Computed properties of CuGaCl4 (P2/m)

CuGaCl4 was modelled from CuInI4 (P2/m; itself made from PbI2 by substitution) by replacing I by Cl, then replacing In by Ga.

We optimised the atoms and lattice with plane-wave PBE+D3(BJ), keeping the symmetry. We then ran the hybrid HSEsol on the result. For comparison we relaxed it with the machine-learned potential PET-OMAD-S+D3(BJ).

Computing times, on virtual CPUs of a shared Intel Xeon (Granite Rapids) server
Method | k-points | One run
PBE+D3(BJ) | 5×7×4 | 54 s on 1 CPU
r2SCAN | 5×7×4 | 41 s on 1 CPU
HSEsol | 3×4×3 | 3.3 min on 1 CPU
PET-OMAD-S+D3(BJ) | n/a | under 1 s on 1 CPU
One run is the wall time to compute the 6-atom cell from scratch, at fixed geometry with those k-points, plus any analysis of its bands, orbitals and charges, which differs between methods.

A machine-learned potential finds that this structure, once disturbed, distorts and gains at least 27 meV per atom.

The crystal is monoclinic (P2/m). Its primitive cell in extended XYZ format, in Å:
6
Lattice="5.7578 0 0.0203 0 3.5533 0 0.0207 0 6.2029" pbc="T T T"
Cu 0.01 1.777 3.101
Ga 0 0 0
Cl 1.402 1.777 5.221
Cl 4.473 0 4.301
Cl 1.306 0 1.923
Cl 4.376 1.777 1.002

Ga has 6 Cl at 2.32 to 2.46 Å; Cu has 6 Cl at 2.49 to 2.54 Å.

Property | Method and value
Band gap (eV) | PBE+D3(BJ) gives 0.67, HSEsol gives 2.26
Formation energy (eV/atom) | PBE+D3(BJ) gives −0.886, PET-OMAD-S+D3(BJ) gives −0.887
Volume per atom (Å³) | PBE+D3(BJ) gives 21.15, PET-OMAD-S+D3(BJ) gives 19.50
Bulk modulus (GPa) | PBE+D3(BJ) gives 22
Harmonic-mean electron mass (m_e) | PBE+D3(BJ) gives 0.681
Shear modulus (GPa) | PBE+D3(BJ) gives 6

In PBE+D3(BJ) the gap is indirect; the valence edge is mainly Cu d; the conduction edge is mainly Ga s and Cl p.

At 0 K, PBE+D3(BJ) finds it unstable, with imaginary vibration at the zone centre (down to 35i cm⁻¹).